BiCoO2S (P4mm)

The starting structure is that of BiCoO3 (P4mm), with 1/3 of the O replaced by S in one ordered arrangement.

Structure relaxed by PBE in our DFT code. Also run on that structure: r2SCAN+rVV10 (our DFT code) and AM05 (VASP). Relaxed separately: the machine-learned potential MACE-MPA-0.

Computing times, on virtual CPUs of a shared Intel Xeon (Granite Rapids) server
Method | k-points | One run
PBE (our DFT code) | 9×9×7 | 39 s on 1 CPU
AM05 (VASP) | 9×9×7 | not given
r2SCAN+rVV10 (our DFT code) | 9×9×7 | 23 s on 1 CPU
HSEsol (our DFT code) | 5×5×4 | 1.8 min on 1 CPU
MACE-MPA-0 | n/a | under 1 s on 1 CPU
One run is the wall time to compute the 5-atom cell from scratch, at fixed geometry with those k-points, plus any analysis of its bands, orbitals and charges, which differs between methods.

The density of states is a broadened average over interpolated bands, and can be 20% or more from the value at the Fermi level itself. The properties listed below are for a state without spin. A further run found that under PBE a magnetic state lies lower, so the missing moment comes from the set-up and isn't that functional's prediction. The formation energy's elemental references include the S8 molecule.

The crystal is tetragonal (P4mm). Its primitive cell in POSCAR format:
BiCoO2S
1.0
3.7883 0 0
0 3.7883 0
0 0 5.264
O S Co Bi
2 1 1 1
Direct
0.5 0 0.7057
0 0.5 0.7057
0.5 0.5 0.2135
0.5 0.5 0.6254
0 0 0.9782

Property | Method and value
Formation energy (eV/atom) | PBE gives −0.720
Volume per atom (Å³) | PBE gives 15.11, MACE-MPA-0 gives 15.99
Bulk modulus (GPa) | MACE-MPA-0 gives 65
Density of states at E_F (states/eV per atom) | PBE gives 0.69, r2SCAN+rVV10 gives 0.36, AM05 gives 0.77

It has no band gap in PBE.

At 0 K, MACE-MPA-0 finds no imaginary vibration in a supercell of 40 atoms.